Relaxed structures: ZrO2

A uniaxial stress strained ZrO2 along [100]. Positive strain is tensile. The atoms and the rest of the lattice relaxed, so that the only stress is the imposed one.

ZrO2 (P42/nmc), -1.6% uniaxial strain along [100], relaxed in PBEsol (VASP):
{"group": "Pmmn", "origin": 2, "cell": {"a": 3.529, "b": 3.621, "c": 5.184}, "sites": [["O", "2b", 0.25, 0.75, 0.4515], ["O", "2b", 0.25, 0.75, 0.9542], ["Zr", "2a", 0.25, 0.25, 0.2517]]}

ZrO2 (P42/nmc), -0.8% uniaxial strain along [100], relaxed in PBEsol (VASP):
{"group": "Pmmn", "origin": 2, "cell": {"a": 3.558, "b": 3.604, "c": 5.18}, "sites": [["O", "2b", 0.25, 0.75, 0.4519], ["O", "2b", 0.25, 0.75, 0.9533], ["Zr", "2a", 0.25, 0.25, 0.2508]]}

ZrO2 (P42/nmc), +0.8% uniaxial strain along [100], relaxed in PBEsol (VASP):
{"group": "Pmmn", "origin": 2, "cell": {"a": 3.57, "b": 3.616, "c": 5.173}, "sites": [["O", "2b", 0.25, 0.75, 0.4515], ["O", "2b", 0.25, 0.75, 0.9527], ["Zr", "2a", 0.25, 0.25, 0.2508]]}

ZrO2 (P42/nmc), +1.6% uniaxial strain along [100], relaxed in PBEsol (VASP):
{"group": "Pmmn", "origin": 2, "cell": {"a": 3.554, "b": 3.644, "c": 5.17}, "sites": [["O", "2b", 0.25, 0.75, 0.4506], ["O", "2b", 0.25, 0.75, 0.953], ["Zr", "2a", 0.25, 0.25, 0.2517]]}

ZrO2 (P42/nmc), +1.6% uniaxial strain along [100], other dimensions held, relaxed in PBEsol (VASP):
{"group": "Pmmn", "origin": 2, "cell": {"a": 3.587, "b": 3.644, "c": 5.176}, "sites": [["O", "2b", 0.25, 0.75, 0.4493], ["O", "2b", 0.25, 0.75, 0.9507], ["Zr", "2a", 0.25, 0.25, 0.2511]]}
